Relaxed structures: Mg3BN3

In Mg3BN3, one Mg atom in 24 (4-fold site) was replaced by Ge or Mo. All runs used one cell of 56 atoms, in which the atoms and the lattice relaxed.

Ge substituting for Mg (4-fold site) in Mg3BN3 (P63/mmc), 1 in 24, relaxed in HSE06:
{"group": "P3m1", "cell": {"a": 7.152, "c": 15.791}, "sites": [["B", "1b", "1/3", "2/3", 0.497], ["B", "1b", "1/3", "2/3", 0.9958], ["B", "3d", 0.3289, 0.1644, 0.4995], ["B", "3d", 0.3548, 0.1774, 0.0046], ["Ge", "1a", 0, 0, 0.1143], ["Mg", "1a", 0, 0, 0.3718], ["Mg", "1b", "1/3", "2/3", 0.2574], ["Mg", "1b", "1/3", "2/3", 0.7597], ["Mg", "1c", "2/3", "1/3", 0.6225], ["Mg", "1c", "2/3", "1/3", 0.8792], ["Mg", "3d", 0.0092, 0.5046, 0.1223], ["Mg", "3d", 0.1625, 0.3249, 0.8807], ["Mg", "3d", 0.1687, 0.3373, 0.6239], ["Mg", "3d", 0.3335, 0.1667, 0.7505], ["Mg", "3d", 0.3445, 0.1723, 0.2409], ["Mg", "3d", 0.5023, 0.0045, 0.3774], ["N", "1a", 0, 0, 0.236], ["N", "1b", "1/3", "2/3", 0.0805], ["N", "1b", "1/3", "2/3", 0.4123], ["N", "1b", "1/3", "2/3", 0.5815], ["N", "1b", "1/3", "2/3", 0.9116], ["N", "1c", "2/3", "1/3", 0.7507], ["N", "3d", 0.0029, 0.5015, 0.2503], ["N", "3d", 0.1662, 0.3323, 0.752], ["N", "3d", 0.3281, 0.164, 0.4146], ["N", "3d", 0.3329, 0.1664, 0.584], ["N", "3d", 0.3354, 0.1677, 0.9203], ["N", "3d", 0.3697, 0.1849, 0.0889]]}

Ge substituting for Mg (4-fold site) in Mg3BN3 (P63/mmc), 1 in 24, relaxed in PBEsol:
{"group": "P3m1", "cell": {"a": 7.15, "c": 15.83}, "sites": [["B", "1b", "1/3", "2/3", 0.4971], ["B", "1b", "1/3", "2/3", 0.9959], ["B", "3d", 0.3292, 0.1646, 0.4995], ["B", "3d", 0.3563, 0.1781, 0.0038], ["Ge", "1a", 0, 0, 0.1156], ["Mg", "1a", 0, 0, 0.3729], ["Mg", "1b", "1/3", "2/3", 0.257], ["Mg", "1b", "1/3", "2/3", 0.7588], ["Mg", "1c", "2/3", "1/3", 0.6223], ["Mg", "1c", "2/3", "1/3", 0.8792], ["Mg", "3d", 0.0091, 0.5046, 0.1221], ["Mg", "3d", 0.1628, 0.3255, 0.8806], ["Mg", "3d", 0.1685, 0.337, 0.6236], ["Mg", "3d", 0.3335, 0.1667, 0.7506], ["Mg", "3d", 0.3434, 0.1717, 0.2423], ["Mg", "3d", 0.502, 0.0041, 0.3778], ["N", "1a", 0, 0, 0.2382], ["N", "1b", "1/3", "2/3", 0.0809], ["N", "1b", "1/3", "2/3", 0.412], ["N", "1b", "1/3", "2/3", 0.582], ["N", "1b", "1/3", "2/3", 0.9112], ["N", "1c", "2/3", "1/3", 0.7505], ["N", "3d", 0.0028, 0.5014, 0.2504], ["N", "3d", 0.1663, 0.3325, 0.7518], ["N", "3d", 0.3285, 0.1643, 0.4142], ["N", "3d", 0.3328, 0.1664, 0.5844], ["N", "3d", 0.3351, 0.1675, 0.9192], ["N", "3d", 0.3666, 0.1833, 0.0886]]}

Ge substituting for Mg (4-fold site) in Mg3BN3 (P63/mmc), 1 in 24, relaxed in r2SCAN:
{"group": "P3m1", "cell": {"a": 7.155, "c": 15.787}, "sites": [["B", "1b", "1/3", "2/3", 0.4968], ["B", "1b", "1/3", "2/3", 0.9956], ["B", "3d", 0.3291, 0.1646, 0.4996], ["B", "3d", 0.3553, 0.1777, 0.0043], ["Ge", "1a", 0, 0, 0.1155], ["Mg", "1a", 0, 0, 0.3724], ["Mg", "1b", "1/3", "2/3", 0.2578], ["Mg", "1b", "1/3", "2/3", 0.7597], ["Mg", "1c", "2/3", "1/3", 0.6223], ["Mg", "1c", "2/3", "1/3", 0.8793], ["Mg", "3d", 0.0095, 0.5047, 0.1221], ["Mg", "3d", 0.1625, 0.3251, 0.8808], ["Mg", "3d", 0.1687, 0.3374, 0.6236], ["Mg", "3d", 0.3335, 0.1667, 0.7505], ["Mg", "3d", 0.3446, 0.1723, 0.2412], ["Mg", "3d", 0.5023, 0.0045, 0.3777], ["N", "1a", 0, 0, 0.2371], ["N", "1b", "1/3", "2/3", 0.0804], ["N", "1b", "1/3", "2/3", 0.4119], ["N", "1b", "1/3", "2/3", 0.5815], ["N", "1b", "1/3", "2/3", 0.9111], ["N", "1c", "2/3", "1/3", 0.7506], ["N", "3d", 0.003, 0.5015, 0.2503], ["N", "3d", 0.1662, 0.3324, 0.7519], ["N", "3d", 0.3283, 0.1641, 0.4144], ["N", "3d", 0.3329, 0.1664, 0.5843], ["N", "3d", 0.3351, 0.1676, 0.9199], ["N", "3d", 0.3701, 0.1851, 0.0888]]}

Mo substituting for Mg (4-fold site) in Mg3BN3 (P63/mmc), 1 in 24, spin-polarized, relaxed in HSE06:
{"group": "P3m1", "cell": {"a": 7.069, "c": 15.897}, "sites": [["B", "1b", "1/3", "2/3", 0.4962], ["B", "1b", "1/3", "2/3", 0.9946], ["B", "3d", 0.268, 0.134, 0.0032], ["B", "3d", 0.3322, 0.1661, 0.4987], ["Mg", "1a", 0, 0, 0.3752], ["Mg", "1b", "1/3", "2/3", 0.2552], ["Mg", "1b", "1/3", "2/3", 0.7576], ["Mg", "1c", "2/3", "1/3", 0.6248], ["Mg", "1c", "2/3", "1/3", 0.8855], ["Mg", "3d", 0.0063, 0.5031, 0.1213], ["Mg", "3d", 0.1628, 0.3256, 0.8786], ["Mg", "3d", 0.1678, 0.3355, 0.6236], ["Mg", "3d", 0.3342, 0.1671, 0.7532], ["Mg", "3d", 0.3393, 0.1697, 0.2455], ["Mg", "3d", 0.5015, 0.0031, 0.3768], ["Mo", "1a", 0, 0, 0.1098], ["N", "1a", 0, 0, 0.2422], ["N", "1b", "1/3", "2/3", 0.079], ["N", "1b", "1/3", "2/3", 0.4118], ["N", "1b", "1/3", "2/3", 0.5799], ["N", "1b", "1/3", "2/3", 0.9112], ["N", "1c", "2/3", "1/3", 0.7535], ["N", "3d", 0.0014, 0.5007, 0.249], ["N", "3d", 0.1665, 0.3331, 0.7507], ["N", "3d", 0.3274, 0.1637, 0.0894], ["N", "3d", 0.3302, 0.1651, 0.9212], ["N", "3d", 0.331, 0.1655, 0.4143], ["N", "3d", 0.3341, 0.167, 0.5824]]}

Mo substituting for Mg (4-fold site) in Mg3BN3 (P63/mmc), 1 in 24, spin-polarized, relaxed in PBEsol:
{"group": "P3m1", "cell": {"a": 7.077, "c": 15.877}, "sites": [["B", "1b", "1/3", "2/3", 0.495], ["B", "1b", "1/3", "2/3", 0.9932], ["B", "3d", 0.2602, 0.1301, 0.0046], ["B", "3d", 0.3317, 0.1658, 0.4988], ["Mg", "1a", 0, 0, 0.3745], ["Mg", "1b", "1/3", "2/3", 0.256], ["Mg", "1b", "1/3", "2/3", 0.7593], ["Mg", "1c", "2/3", "1/3", 0.6248], ["Mg", "1c", "2/3", "1/3", 0.8868], ["Mg", "3d", 0.0077, 0.5039, 0.1202], ["Mg", "3d", 0.162, 0.324, 0.8795], ["Mg", "3d", 0.1682, 0.3364, 0.6235], ["Mg", "3d", 0.3342, 0.1671, 0.7532], ["Mg", "3d", 0.3404, 0.1702, 0.2433], ["Mg", "3d", 0.5021, 0.0043, 0.3768], ["Mo", "1a", 0, 0, 0.1088], ["N", "1a", 0, 0, 0.24], ["N", "1b", "1/3", "2/3", 0.0783], ["N", "1b", "1/3", "2/3", 0.41], ["N", "1b", "1/3", "2/3", 0.5794], ["N", "1b", "1/3", "2/3", 0.9092], ["N", "1c", "2/3", "1/3", 0.7541], ["N", "3d", 0.0019, 0.501, 0.2485], ["N", "3d", 0.1665, 0.333, 0.751], ["N", "3d", 0.3269, 0.1634, 0.0916], ["N", "3d", 0.3304, 0.1652, 0.4136], ["N", "3d", 0.3305, 0.1652, 0.9225], ["N", "3d", 0.3341, 0.1671, 0.5832]]}

Mo substituting for Mg (4-fold site) in Mg3BN3 (P63/mmc), 1 in 24, spin-polarized, relaxed in r2SCAN:
{"group": "P3m1", "cell": {"a": 7.076, "c": 15.877}, "sites": [["B", "1b", "1/3", "2/3", 0.4957], ["B", "1b", "1/3", "2/3", 0.9943], ["B", "3d", 0.2685, 0.1342, 0.0034], ["B", "3d", 0.332, 0.166, 0.4988], ["Mg", "1a", 0, 0, 0.3753], ["Mg", "1b", "1/3", "2/3", 0.256], ["Mg", "1b", "1/3", "2/3", 0.7583], ["Mg", "1c", "2/3", "1/3", 0.6246], ["Mg", "1c", "2/3", "1/3", 0.8855], ["Mg", "3d", 0.0069, 0.5034, 0.121], ["Mg", "3d", 0.1627, 0.3253, 0.879], ["Mg", "3d", 0.1679, 0.3358, 0.6235], ["Mg", "3d", 0.3342, 0.1671, 0.7532], ["Mg", "3d", 0.3395, 0.1697, 0.2448], ["Mg", "3d", 0.5018, 0.0036, 0.377], ["Mo", "1a", 0, 0, 0.1085], ["N", "1a", 0, 0, 0.2418], ["N", "1b", "1/3", "2/3", 0.079], ["N", "1b", "1/3", "2/3", 0.4111], ["N", "1b", "1/3", "2/3", 0.5797], ["N", "1b", "1/3", "2/3", 0.9106], ["N", "1c", "2/3", "1/3", 0.7534], ["N", "3d", 0.0016, 0.5008, 0.249], ["N", "3d", 0.1665, 0.3331, 0.7509], ["N", "3d", 0.3295, 0.1647, 0.09], ["N", "3d", 0.3308, 0.1654, 0.4141], ["N", "3d", 0.3313, 0.1657, 0.9211], ["N", "3d", 0.3339, 0.167, 0.5828]]}

Mo substituting for Mg (4-fold site) in Mg3BN3 (P63/mmc), 1 in 24, spin-polarized, relaxed in r2SCAN+rVV10:
{"group": "P3m1", "cell": {"a": 7.06, "c": 15.858}, "sites": [["B", "1b", "1/3", "2/3", 0.4957], ["B", "1b", "1/3", "2/3", 0.9942], ["B", "3d", 0.2684, 0.1342, 0.0034], ["B", "3d", 0.332, 0.166, 0.4988], ["Mg", "1a", 0, 0, 0.3752], ["Mg", "1b", "1/3", "2/3", 0.2559], ["Mg", "1b", "1/3", "2/3", 0.7583], ["Mg", "1c", "2/3", "1/3", 0.6246], ["Mg", "1c", "2/3", "1/3", 0.8856], ["Mg", "3d", 0.0067, 0.5034, 0.1209], ["Mg", "3d", 0.1627, 0.3254, 0.879], ["Mg", "3d", 0.1679, 0.3358, 0.6235], ["Mg", "3d", 0.3342, 0.1671, 0.7533], ["Mg", "3d", 0.3396, 0.1698, 0.2449], ["Mg", "3d", 0.5018, 0.0036, 0.377], ["Mo", "1a", 0, 0, 0.1088], ["N", "1a", 0, 0, 0.2419], ["N", "1b", "1/3", "2/3", 0.079], ["N", "1b", "1/3", "2/3", 0.4109], ["N", "1b", "1/3", "2/3", 0.5798], ["N", "1b", "1/3", "2/3", 0.9104], ["N", "1c", "2/3", "1/3", 0.7535], ["N", "3d", 0.0017, 0.5008, 0.249], ["N", "3d", 0.1665, 0.3331, 0.7509], ["N", "3d", 0.3298, 0.1649, 0.0901], ["N", "3d", 0.3308, 0.1654, 0.4139], ["N", "3d", 0.3314, 0.1657, 0.921], ["N", "3d", 0.334, 0.167, 0.5829]]}
